Relaxed structures: FeCO3

Biaxial strain was applied to FeCO3 in the (0001) plane. Positive strain is tensile. The atoms and the rest of the lattice relaxed, so that the only stress is the imposed one.

FeCO3 (R-3c), spin-polarized, relaxed in PBE (SIESTA):
{"group": "R-3c", "cell": {"a": 4.739, "c": 15.116}, "sites": [["C", "6a", 0, 0, 0.25], ["Fe", "6b", 0, 0, 0], ["O", "18e", 0, 0.2757, 0.75]]}

FeCO3 (R-3c), -1.6% biaxial strain in the (0001) plane, spin-polarized, relaxed in PBEsol (Quantum ESPRESSO):
{"group": "R-3c", "cell": {"a": 4.6, "c": 15.189}, "sites": [["C", "6a", 0, 0, 0.25], ["Fe", "6b", 0, 0, 0], ["O", "18e", 0, 0.2809, 0.25]]}

FeCO3 (R-3c), -1.6% biaxial strain in the (0001) plane, spin-polarized, relaxed in PBE (SIESTA):
{"group": "R-3c", "cell": {"a": 4.663, "c": 15.42}, "sites": [["C", "6a", 0, 0, 0.25], ["Fe", "6b", 0, 0, 0], ["O", "18e", 0, 0.2798, 0.25]]}

FeCO3 (R-3c), -0.8% biaxial strain in the (0001) plane, spin-polarized, relaxed in PBEsol (Quantum ESPRESSO):
{"group": "R-3c", "cell": {"a": 4.637, "c": 15.036}, "sites": [["C", "6a", 0, 0, 0.25], ["Fe", "6b", 0, 0, 0], ["O", "18e", 0, 0.2788, 0.25]]}

FeCO3 (R-3c), -0.8% biaxial strain in the (0001) plane, spin-polarized, relaxed in PBE (SIESTA):
{"group": "R-3c", "cell": {"a": 4.701, "c": 15.259}, "sites": [["C", "6a", 0, 0, 0.25], ["Fe", "6b", 0, 0, 0], ["O", "18e", 0, 0.2778, 0.75]]}

FeCO3 (R-3c), +0.8% biaxial strain in the (0001) plane, spin-polarized, relaxed in PBEsol (Quantum ESPRESSO):
{"group": "R-3c", "cell": {"a": 4.712, "c": 14.744}, "sites": [["C", "6a", 0, 0, 0.25], ["Fe", "6b", 0, 0, 0], ["O", "18e", 0, 0.2747, 0.75]]}

FeCO3 (R-3c), +0.8% biaxial strain in the (0001) plane, spin-polarized, relaxed in PBE (SIESTA):
{"group": "R-3c", "cell": {"a": 4.777, "c": 14.989}, "sites": [["C", "6a", 0, 0, 0.25], ["Fe", "6b", 0, 0, 0], ["O", "18e", 0, 0.2737, 0.25]]}

FeCO3 (R-3c), +1.6% biaxial strain in the (0001) plane, spin-polarized, relaxed in PBEsol (Quantum ESPRESSO):
{"group": "R-3c", "cell": {"a": 4.75, "c": 14.602}, "sites": [["C", "6a", 0, 0, 0.25], ["Fe", "6b", 0, 0, 0], ["O", "18e", 0, 0.2727, 0.75]]}

FeCO3 (R-3c), +1.6% biaxial strain in the (0001) plane, spin-polarized, relaxed in PBE (SIESTA):
{"group": "R-3c", "cell": {"a": 4.815, "c": 14.856}, "sites": [["C", "6a", 0, 0, 0.25], ["Fe", "6b", 0, 0, 0], ["O", "18e", 0, 0.2718, 0.75]]}

FeCO3 (R-3c), +1.6% biaxial strain in the (0001) plane, other dimensions held, spin-polarized, relaxed in PBEsol (Quantum ESPRESSO):
{"group": "R-3c", "cell": {"a": 4.75, "c": 14.891}, "sites": [["C", "6a", 0, 0, 0.25], ["Fe", "6b", 0, 0, 0], ["O", "18e", 0, 0.273, 0.75]]}

FeCO3 (R-3c), +1.6% biaxial strain in the (0001) plane, other dimensions held, spin-polarized, relaxed in PBE (SIESTA):
{"group": "R-3c", "cell": {"a": 4.815, "c": 15.113}, "sites": [["C", "6a", 0, 0, 0.25], ["Fe", "6b", 0, 0, 0], ["O", "18e", 0, 0.2721, 0.75]]}
